Relaxed structures: MoSSe

Sheets with different numbers of (0001) layers were taken from layered MoSSe, stacked as in the bulk. Indices refer to the conventional cell of the ordered crystal (R3m). Each sheet stands free in vacuum, and its atoms and in-plane lattice relaxed.

MoSSe (R3m), relaxed in HSE06+D3 (VASP):
{"group": "R3m", "cell": {"a": 3.199, "c": 38.327}, "sites": [["Mo", "3a", 0, 0, 0.0035], ["Mo", "3a", 0, 0, 0.4963], ["S", "3a", 0, 0, 0.1235], ["S", "3a", 0, 0, 0.7097], ["Se", "3a", 0, 0, 0.2069], ["Se", "3a", 0, 0, 0.6262]]}

MoSSe (R3m), relaxed in rVV10 (our DFT code):
{"group": "R3m", "cell": {"a": 3.288, "c": 38.171}, "sites": [["Mo", "3a", 0, 0, 0.5041], ["Mo", "3a", 0, 0, 0.9961], ["S", "3a", 0, 0, 0.2891], ["S", "3a", 0, 0, 0.8777], ["Se", "3a", 0, 0, 0.3745], ["Se", "3a", 0, 0, 0.7923]]}

MoSSe (R3m), relaxed in r2SCAN+D3(BJ) (our DFT code):
{"group": "R3m", "cell": {"a": 3.236, "c": 37.953}, "sites": [["Mo", "3a", 0, 0, 0.0037], ["Mo", "3a", 0, 0, 0.4961], ["S", "3a", 0, 0, 0.1227], ["S", "3a", 0, 0, 0.7104], ["Se", "3a", 0, 0, 0.2073], ["Se", "3a", 0, 0, 0.6259]]}

MoSSe (R3m), relaxed in r2SCAN+D3(BJ)+SOC (our DFT code):
{"group": "R3m", "cell": {"a": 3.236, "c": 37.952}, "sites": [["Mo", "3a", 0, 0, 0.5039], ["Mo", "3a", 0, 0, 0.9963], ["S", "3a", 0, 0, 0.2896], ["S", "3a", 0, 0, 0.8773], ["Se", "3a", 0, 0, 0.3741], ["Se", "3a", 0, 0, 0.7927]]}

MoSSe (R3m), relaxed in optB88-vdW (CP2K):
{"group": "R3m", "cell": {"a": 3.283, "c": 38.515}, "sites": [["Mo", "3a", 0, 0, 0.0042], ["Mo", "3a", 0, 0, 0.4955], ["S", "3a", 0, 0, 0.1222], ["S", "3a", 0, 0, 0.7109], ["Se", "3a", 0, 0, 0.2069], ["Se", "3a", 0, 0, 0.6262]]}

A sheet of MoSSe (R3m), 1 layer, relaxed in HSE06+D3 (VASP):
3
Lattice="3.2003 0 0 -1.6001 2.7715 0 0 0 16.2605" pbc="T T F"
Se 0 1.848 6.531
Mo 1.6 0.924 8.217
S 0 1.848 9.735

A sheet of MoSSe (R3m), 1 layer, relaxed in rVV10 (our DFT code):
3
Lattice="3.2815 0 0 -1.6408 2.8419 0 0 0 16.2605" pbc="T T F"
Se 0 1.895 6.498
Mo 1.641 0.947 8.222
S 0 1.895 9.763

A sheet of MoSSe (R3m), 1 layer, relaxed in r2SCAN+D3(BJ)+SOC (our DFT code):
3
Lattice="3.2367 0 0 -1.6183 2.803 0 0 0 16.2605" pbc="T T F"
Se 0 1.869 6.527
Mo 1.618 0.934 8.217
S 0 1.869 9.739

A sheet of MoSSe (R3m), 1 layer, relaxed in optB88-vdW (CP2K):
3
Lattice="3.2756 0 0 -1.6378 2.8368 0 0 0 16.2605" pbc="T T F"
Se 0 1.891 6.499
Mo 1.638 0.946 8.221
S 0 1.891 9.764

A sheet of MoSSe (R3m), 2 layers, relaxed in HSE06+D3 (VASP):
6
Lattice="3.1998 0 0 -1.5999 2.7711 0 0 0 22.5007" pbc="T T F"
Se 0 1.847 6.484
Mo 1.6 0.924 8.171
S 0 1.847 9.686
S 0 0 12.815
Mo 0 1.847 14.331
Se 0 0 16.017

A sheet of MoSSe (R3m), 2 layers, relaxed in rVV10 (our DFT code):
6
Lattice="3.2844 0 0 -1.6422 2.8443 0 0 0 22.5007" pbc="T T F"
Se 0 1.896 6.49
Mo 1.642 0.948 8.212
S 0 1.896 9.752
S 0 0 12.749
Mo 0 1.896 14.29
Se 0 0 16.012

A sheet of MoSSe (R3m), 2 layers, relaxed in r2SCAN+D3(BJ) (our DFT code):
6
Lattice="3.2368 0 0 -1.6184 2.8031 0 0 0 22.5007" pbc="T T F"
Se 0 1.869 6.532
Mo 1.618 0.934 8.222
S 0 1.869 9.741
S 0 0 12.76
Mo 0 1.869 14.28
Se 0 0 15.97

A sheet of MoSSe (R3m), 2 layers, relaxed in r2SCAN+D3(BJ)+SOC (our DFT code):
6
Lattice="3.2367 0 0 -1.6184 2.8031 0 0 0 22.5007" pbc="T T F"
Se 0 1.869 6.532
Mo 1.618 0.934 8.222
S 0 1.869 9.742
S 0 0 12.76
Mo 0 1.869 14.28
Se 0 0 15.969

A sheet of MoSSe (R3m), 2 layers, relaxed in optB88-vdW (CP2K):
6
Lattice="3.2794 0 0 -1.6397 2.84 0 0 0 22.5007" pbc="T T F"
Se 0 1.893 6.483
Mo 1.64 0.947 8.205
S 0 1.893 9.745
S 0 0 12.756
Mo 0 1.893 14.297
Se 0 0 16.018

A sheet of MoSSe (R3m), 4 layers, relaxed in HSE06+D3 (VASP):
12
Lattice="3.2001 0 0 -1.6001 2.7714 0 0 0 35.2245" pbc="T T F"
Se 0 1.848 6.483
Mo 1.6 0.924 8.17
S 0 1.848 9.685
S 0 0 12.772
Mo 0 1.848 14.288
Se 0 0 15.971
Se 1.6 0.924 19.253
Mo 0 0 20.938
S 1.6 0.924 22.453
S 0 1.848 25.54
Mo 1.6 0.924 27.055
Se 0 1.848 28.741

A sheet of MoSSe (R3m), 4 layers, relaxed in rVV10 (our DFT code):
12
Lattice="3.286 0 0 -1.643 2.8458 0 0 0 35.2245" pbc="T T F"
Se 0 1.897 6.486
Mo 1.643 0.949 8.208
S 0 1.897 9.747
S 0 0 12.737
Mo 0 1.897 14.277
Se 0 0 15.999
Se 1.643 0.949 19.226
Mo 0 0 20.95
S 1.643 0.949 22.488
S 0 1.897 25.478
Mo 1.643 0.949 27.018
Se 0 1.897 28.739

A sheet of MoSSe (R3m), 4 layers, relaxed in r2SCAN+D3(BJ) (our DFT code):
12
Lattice="3.2366 0 0 -1.6183 2.8029 0 0 0 35.2245" pbc="T T F"
Se 0 1.869 6.558
Mo 1.618 0.934 8.248
S 0 1.869 9.767
S 0 0 12.781
Mo 0 1.869 14.301
Se 0 0 15.988
Se 1.618 0.934 19.236
Mo 0 0 20.926
S 1.618 0.934 22.444
S 0 1.869 25.457
Mo 1.618 0.934 26.977
Se 0 1.869 28.666

A sheet of MoSSe (R3m), 4 layers, relaxed in r2SCAN+D3(BJ)+SOC (our DFT code):
12
Lattice="3.2366 0 0 -1.6183 2.803 0 0 0 35.2245" pbc="T T F"
Se 0 1.869 6.566
Mo 1.618 0.934 8.256
S 0 1.869 9.775
S 0 0 12.785
Mo 0 1.869 14.305
Se 0 0 15.993
Se 1.618 0.934 19.232
Mo 0 0 20.922
S 1.618 0.934 22.44
S 0 1.869 25.449
Mo 1.618 0.934 26.969
Se 0 1.869 28.659

A sheet of MoSSe (R3m), 4 layers, relaxed in optB88-vdW (CP2K):
12
Lattice="3.2808 0 0 -1.6404 2.8413 0 0 0 35.2245" pbc="T T F"
Se 0 1.894 6.418
Mo 1.64 0.947 8.14
S 0 1.894 9.68
S 0 0 12.691
Mo 0 1.894 14.232
Se 0 0 15.953
Se 1.64 0.947 19.272
Mo 0 0 20.995
S 1.64 0.947 22.535
S 0 1.894 25.544
Mo 1.64 0.947 27.085
Se 0 1.894 28.806
